Rb2ClI (P4/mmm)

The starting structure is that of CsCl (Pm-3m), with half of the Cl replaced by I and Cs replaced by Rb in one ordered arrangement.

How was it computed?
r2SCAN: meta-GGA DFT (VASP), gave the structure
PBEsol: plane-wave DFT (Quantum ESPRESSO), relaxed for itself
PET-OMat-S+D3(BJ): machine-learned potential, relaxed for itself

Computing times, on virtual CPUs of a shared server
Method | k-points | One run
r2SCAN (VASP) | 7×7×3 | not given
r2SCAN (GPAW) | 7×7×3 | 83 s on 4 CPUs
PBEsol (Quantum ESPRESSO) | 7×7×3 | not given
r2SCAN+rVV10 (VASP) | 7×7×3 | not given
HSE06@PBE (GPAW) | 4×4×2 | 48 s on 2 CPUs
PET-OMat-S+D3(BJ) | n/a | under 1 s on 1 CPU
One run is the wall time to compute the 4-atom cell from scratch, at fixed geometry with those k-points, plus any analysis of its bands, orbitals and charges, which differs between methods.

Spin-orbit coupling is left out of the properties listed below, though the crystal holds I. The formation energy's elemental references include the I2 molecule.

Where are the atoms?
data_Rb2ClI
_symmetry_space_group_name_H-M 'P4/mmm'
_symmetry_Int_Tables_number 123
_cell_length_a 4.191
_cell_length_b 4.191
_cell_length_c 8.394
_cell_angle_alpha 90
_cell_angle_beta 90
_cell_angle_gamma 90
loop_
_atom_site_label
_atom_site_fract_x
_atom_site_fract_y
_atom_site_fract_z
Cl1 0.5 0.5 0
Rb1 0 0 0.2276
I1 0.5 0.5 0.5

What does the calculation predict?
Property | r2SCAN | PBEsol | PET-OMat-S+D3(BJ)
Band gap (eV) | 4.02 | 3.31 | n/a
Formation energy (eV/atom) | −1.977 | −1.768 | −1.940
Volume per atom (Å³) | 36.86 | 35.26 | 36.15
Bulk modulus (GPa) | n/a | n/a | 16
Harmonic-mean electron mass (m_e) | 0.342 | n/a | n/a
Shear modulus (GPa) | n/a | n/a | 8

In r2SCAN the gap is indirect; the valence edge is mainly I p; the conduction edge is mainly Rb s, I s and Cl s.

What is known of its stability?
At 0 K, local-orbital revPBE+D3(BJ) in the program SIESTA finds no imaginary vibration at the zone centre.